Cs2MgTiBr6 (P-3m1)

This crystal was built from CsTiBr3 (P63/mmc) by replacing 50% of the Ti by Mg in an ordered pattern.

We optimised the atoms and lattice with plane-wave PBE in Quantum ESPRESSO, keeping the symmetry. For comparison we relaxed it with the machine-learned potential PET-OMat-S and SCAN (VASP).

Computing times, on virtual CPUs of a shared server
Method | k-points | One run
PBE (Quantum ESPRESSO) | 5×5×6 | 2.8 min on 8 CPUs
SCAN (VASP) | 5×5×6 | not given
PET-OMat-S | n/a | under 1 s on 1 CPU
One run is the wall time to compute the 10-atom cell from scratch, at fixed geometry with those k-points, plus any analysis of its bands, orbitals and charges, which differs between methods.

The density of states is a broadened average over interpolated bands, and can be 20% or more from the value at the Fermi level itself. The orbitals' densities at the program's own Fermi level add up to more than the PBE density of states. Two such values in three are over 10% too low, and some by half. PBE often misses the gap of magnetic compounds like this one. The formation energy's elemental references include the Br2 molecule. The spins were started parallel, and another order may lie lower.

The crystal is trigonal (P-3m1). Its primitive cell in POSCAR format:
Cs2MgTiBr6
1.0
6.7736 0 -3.9108
-6.7736 0 -3.9108
0 6.5342 0
Mg Ti Br Cs
1 1 6 2
Direct
0 0 0
0 0 0.5
0.8416 0.6831 0.7496
0.8416 0.1584 0.7496
0.1584 0.3169 0.2504
0.3169 0.1584 0.7496
0.6831 0.8416 0.2504
0.1584 0.8416 0.2504
0.3333 0.6667 0.7437
0.6667 0.3333 0.2563

Property | Method and value
Formation energy (eV/atom) | PBE gives −1.610, PET-OMat-S gives −1.651
Spin moment per atom (μB) | PBE gives 0.20, SCAN gives 0.20
Volume per atom (Å³) | PBE gives 34.62, PET-OMat-S gives 34.90, SCAN gives 32.50
Bulk modulus (GPa) | PET-OMat-S gives 12
Density of states within 0.4 eV of E_F (states/eV per atom) | PBE gives 0.35, SCAN gives 0.29

It has no band gap in PBE, and the states at the Fermi level are mainly Ti d.

At 0 K, PET-OMat-S finds no imaginary vibration in a supercell of 80 atoms.